Crystal record: MnCd (Pm-3m)

This crystal was modelled from SrHg (Pm-3m) by replacing Hg by Cd, then replacing Sr by Mn.

GPAW relaxed the cell in PBE, with GPAW's PBE PAW data sets, plane waves to 550 eV, Gaussian smearing of 0.1 eV. A copy was also relaxed with the machine-learned potential MACE-MPA-0 and r2SCAN (VASP).

Computing times, on virtual CPUs of a shared server
Method | k-points | One run
PBE (GPAW) | 12×12×12 | 68 s on 2 CPUs
r2SCAN (VASP) | 12×12×12 | not given
MACE-MPA-0 | n/a | under 1 s on 1 CPU
One run is the wall time to compute the 2-atom cell from scratch, at fixed geometry with those k-points, plus any analysis of its bands, orbitals and charges, which differs between methods.

The density of states is a broadened average over interpolated bands, and can be 20% or more from the value at the Fermi level itself. The formation energy's elemental references include antiferromagnetic fcc Mn. Bulk MnCd was computed with parallel spins. At its relaxed geometry under PBE, the lower of two antiparallel starts ends about 60 meV per magnetic atom lower, so the moment, gap and stability given are not the ground state's.

data_MnCd
_symmetry_space_group_name_H-M 'Pm-3m'
_symmetry_Int_Tables_number 221
_cell_length_a 3.285
_cell_length_b 3.285
_cell_length_c 3.285
_cell_angle_alpha 90
_cell_angle_beta 90
_cell_angle_gamma 90
loop_
_atom_site_label
_atom_site_fract_x
_atom_site_fract_y
_atom_site_fract_z
Mn1 0.5 0.5 0.5
Cd1 0 0 0

Property | PBE | MACE-MPA-0 | r2SCAN
Formation energy (eV/atom) | 0.320 | 0.271 | 0.056
Spin moment per atom (μB) | 1.86 | n/a | 2.06
Volume per atom (Å³) | 17.72 | 17.63 | 18.25
Bulk modulus (GPa) | 73 | n/a | n/a
Density of states at E_F (states/eV per atom) | 0.89 | n/a | 0.43
Shear modulus (GPa) | 23 | n/a | n/a

It has no band gap in PBE, and the states at the Fermi level are mainly Mn d.

At 0 K, PBE finds no imaginary vibration at the zone centre, though MACE-MPA-0 finds almost no stiffness against one strain. In PBE it is unstable against its elements.